Relaxed structures: Sb4S3Se3

One point defect at a time was put into Sb4S3Se3: Se vacancy (site 2 of 6); Se vacancy (site 5 of 6); Se vacancy (site 6 of 6). The perfect cell has 40 atoms. Its lattice was held, and the atoms relaxed.

Sb4S3Se3 (Pm), relaxed in PBE+D3(BJ) (VASP):
{"group": "Pm", "cell": {"a": 11.138, "b": 3.917, "c": 11.428, "beta": 91.59}, "sites": [["S", "1a", 0.4472, 0, 0.121], ["S", "1a", 0.6893, 0, 0.2902], ["S", "1a", 0.7938, 0, 0.7918], ["S", "1b", 0.3099, 0.5, 0.7124], ["S", "1b", 0.558, 0.5, 0.8817], ["S", "1b", 0.8709, 0.5, 0.0484], ["Sb", "1a", 0.0386, 0, 0.1481], ["Sb", "1a", 0.4627, 0, 0.6589], ["Sb", "1a", 0.6756, 0, 0.9808], ["Sb", "1a", 0.8267, 0, 0.4769], ["Sb", "1b", 0.173, 0.5, 0.5252], ["Sb", "1b", 0.3375, 0.5, 0.0173], ["Sb", "1b", 0.538, 0.5, 0.345], ["Sb", "1b", 0.9508, 0.5, 0.8464], ["Se", "1a", 0.0528, 0, 0.6355], ["Se", "1a", 0.1284, 0, 0.9372], ["Se", "1a", 0.3658, 0, 0.4449], ["Se", "1b", 0.2038, 0.5, 0.2149], ["Se", "1b", 0.6334, 0.5, 0.5594], ["Se", "1b", 0.9436, 0.5, 0.364]]}

A neutral Se vacancy (site 2 of 6) in Sb4S3Se3 (Pm), 40-atom cell, relaxed in PBE+D3(BJ) (VASP):
39
Lattice="0 -7.8344 0 11.1368 0 -0.1518 -0.1604 3.9172 11.427" pbc="T T T"
Sb 3.819 -1.959 0.123
Sb 3.783 -5.876 0.178
S 9.675 -5.876 0.422
S 9.688 -1.959 0.429
S 4.962 -3.898 1.338
S 4.962 -0.019 1.338
Sb 0.413 -3.918 1.691
Sb 0.413 0.001 1.691
Se 2.235 -5.876 2.436
Se 2.228 -1.959 2.417
S 7.642 -3.92 3.197
S 7.642 0.003 3.197
Sb 5.931 -1.959 3.818
Se 10.472 -5.876 3.993
Se 10.434 -1.959 4.139
Sb 6.116 -5.876 4.182
Se 4.007 -3.931 4.971
Se 4.007 0.014 4.971
Sb 9.05 -3.997 5.308
Sb 9.05 0.08 5.308
Sb 1.773 -1.959 5.905
Sb 1.814 1.959 5.945
Se 6.974 -1.959 6.255
Se 0.497 -3.908 7.25
Se 0.497 -0.009 7.25
Sb 5.012 -3.923 7.381
Sb 5.012 0.006 7.381
S 3.414 -1.959 8.081
S 3.325 1.959 8.066
S 8.705 -3.929 8.933
S 8.705 0.012 8.933
Sb 10.457 -1.959 9.54
Sb 10.446 1.959 9.538
S 6.071 -1.959 10.005
S 6.061 1.959 9.997
Se 1.263 -3.907 10.689
Se 1.263 -0.01 10.689
Sb 7.373 -3.913 11.111
Sb 7.373 -0.004 11.111

A neutral Se vacancy (site 5 of 6) in Sb4S3Se3 (Pm), 40-atom cell, relaxed in PBE+D3(BJ) (VASP):
39
Lattice="0 -7.8344 0 11.1368 0 -0.1518 -0.1604 3.9172 11.427" pbc="T T T"
Sb 3.779 -5.876 0.15
Sb 3.779 -1.958 0.15
S 9.74 -5.872 0.365
S 9.74 -1.963 0.365
S 5.002 -3.917 1.291
S 5 0 1.319
Sb 0.43 -3.917 1.66
Sb 0.425 0 1.662
Se 2.247 -5.881 2.419
Se 2.247 -1.953 2.419
S 7.603 -3.917 3.25
S 7.584 0 3.266
Sb 5.876 -5.805 3.892
Sb 5.876 -2.029 3.892
Se 10.45 -5.884 4.042
Se 10.45 -1.951 4.042
Se 3.905 -3.917 5.029
Se 3.974 0 5.053
Sb 9.008 0 5.3
Sb 9.226 -3.917 5.376
Sb 1.782 -1.725 6.07
Sb 1.782 1.725 6.07
Se 6.923 -1.961 6.32
Se 6.923 1.961 6.32
Se 0.509 -3.917 7.216
Sb 4.938 -3.917 7.449
Sb 5.061 0 7.486
S 3.287 -1.916 8.144
S 3.287 1.916 8.144
S 8.762 -3.917 8.914
S 8.769 0 8.857
Sb 10.51 -1.982 9.475
Sb 10.51 1.982 9.475
S 6.104 -1.965 9.962
S 6.104 1.965 9.962
Se 1.304 -3.917 10.665
Se 1.345 0 10.661
Sb 7.417 0 11.04
Sb 7.386 -3.917 11.082

A neutral Se vacancy (site 6 of 6) in Sb4S3Se3 (Pm), 40-atom cell, relaxed in PBE+D3(BJ) (VASP):
39
Lattice="0 -7.8344 0 11.1368 0 -0.1518 -0.1604 3.9172 11.427" pbc="T T T"
Sb 3.706 -5.876 0.216
Sb 3.719 -1.959 0.165
S 9.622 -5.876 0.425
S 9.644 -1.959 0.432
S 4.912 -3.912 1.356
S 4.912 -0.005 1.356
Sb 0.334 -3.894 1.724
Sb 0.334 -0.024 1.724
Se 2.177 -1.959 2.426
Se 2.131 -5.876 2.507
S 7.694 -3.962 3.15
S 7.694 0.045 3.15
Sb 5.937 -5.876 3.837
Sb 6.062 -1.959 3.87
Se 10.446 -1.959 4.057
Se 4.065 -3.914 5.008
Se 4.065 -0.004 5.008
Sb 9.205 -4.15 5.219
Sb 9.205 0.233 5.219
Sb 1.745 -1.959 5.937
Sb 1.997 1.959 6.018
Se 7.091 -1.959 6.29
Se 7.021 1.959 6.271
Se 0.499 -3.931 7.238
Se 0.499 0.014 7.238
Sb 5.125 -3.847 7.435
Sb 5.125 -0.07 7.435
S 3.382 -1.959 8.061
S 3.408 1.959 8.066
S 8.675 -3.921 8.934
S 8.675 0.004 8.934
Sb 10.405 -1.959 9.526
Sb 10.421 1.959 9.545
S 6.009 -1.959 10.027
S 6.031 1.959 10.002
Se 1.219 -3.914 10.728
Se 1.219 -0.004 10.728
Sb 7.334 -3.917 11.114
Sb 7.334 0 11.114
